Relaxed structures: Zn6STe5

Biaxial strain was applied to Zn6STe5 in the (010) plane. Positive strain is tensile. Indices refer to the conventional cell of the ordered crystal (Cm). On the hexagonal axes of the simpler crystal in which S and Te aren't told apart, (010) is of the type {11-20}. The atoms and the rest of the lattice relaxed, so that the only stress is the imposed one.

Zn6STe5 (Cm), -1% biaxial strain in the (010) plane, relaxed in PBE (GPAW):
{"group": "Cm", "cell": {"a": 15.699, "b": 4.308, "c": 10.074, "beta": 105.92}, "sites": [["S", "2a", 0.0153, 0, 0.6553], ["Te", "2a", 0.0654, 0, 0.2668], ["Te", "2a", 0.1794, 0.5, 0.9835], ["Te", "2a", 0.2322, 0.5, 0.5979], ["Te", "2a", 0.3509, 0, 0.3257], ["Te", "2a", 0.4053, 0, 0.9194], ["Zn", "2a", 0.0554, 0.5, 0.1146], ["Zn", "2a", 0.0979, 0.5, 0.7142], ["Zn", "2a", 0.2214, 0, 0.4439], ["Zn", "2a", 0.2805, 0, 0.0512], ["Zn", "2a", 0.3976, 0.5, 0.7637], ["Zn", "2a", 0.4487, 0.5, 0.4138]]}

Zn6STe5 (Cm), +1% biaxial strain in the (010) plane, relaxed in PBE (GPAW):
{"group": "Cm", "cell": {"a": 16.016, "b": 4.245, "c": 10.277, "beta": 105.92}, "sites": [["S", "2a", 0.0131, 0, 0.6524], ["Te", "2a", 0.0671, 0, 0.2708], ["Te", "2a", 0.1773, 0.5, 0.9808], ["Te", "2a", 0.2337, 0.5, 0.6014], ["Te", "2a", 0.3488, 0, 0.323], ["Te", "2a", 0.4065, 0, 0.9235], ["Zn", "2a", 0.0561, 0.5, 0.1145], ["Zn", "2a", 0.0979, 0.5, 0.713], ["Zn", "2a", 0.2223, 0, 0.4441], ["Zn", "2a", 0.2805, 0, 0.0501], ["Zn", "2a", 0.398, 0.5, 0.7641], ["Zn", "2a", 0.4487, 0.5, 0.4122]]}

Zn6STe5 (Cm), +2% biaxial strain in the (010) plane, relaxed in PBE (GPAW):
{"group": "Cm", "cell": {"a": 16.174, "b": 4.218, "c": 10.379, "beta": 105.92}, "sites": [["S", "2a", 0.0123, 0, 0.6512], ["Te", "2a", 0.0678, 0, 0.2723], ["Te", "2a", 0.1764, 0.5, 0.9797], ["Te", "2a", 0.2342, 0.5, 0.6027], ["Te", "2a", 0.3481, 0, 0.3221], ["Te", "2a", 0.4069, 0, 0.9251], ["Zn", "2a", 0.0563, 0.5, 0.1144], ["Zn", "2a", 0.098, 0.5, 0.7126], ["Zn", "2a", 0.2226, 0, 0.4441], ["Zn", "2a", 0.2805, 0, 0.0498], ["Zn", "2a", 0.3982, 0.5, 0.7642], ["Zn", "2a", 0.4488, 0.5, 0.4117]]}

Zn6STe5 (Cm), +2% biaxial strain in the (010) plane, other dimensions held, relaxed in PBE (GPAW):
{"group": "Cm", "cell": {"a": 16.174, "b": 4.277, "c": 10.379, "beta": 105.92}, "sites": [["S", "2a", 0.0128, 0, 0.6519], ["Te", "2a", 0.0674, 0, 0.2709], ["Te", "2a", 0.1771, 0.5, 0.9807], ["Te", "2a", 0.2339, 0.5, 0.6011], ["Te", "2a", 0.3488, 0, 0.3232], ["Te", "2a", 0.4065, 0, 0.9238], ["Zn", "2a", 0.0559, 0.5, 0.1146], ["Zn", "2a", 0.0983, 0.5, 0.7131], ["Zn", "2a", 0.2222, 0, 0.4441], ["Zn", "2a", 0.2802, 0, 0.0501], ["Zn", "2a", 0.3981, 0.5, 0.7645], ["Zn", "2a", 0.4487, 0.5, 0.412]]}
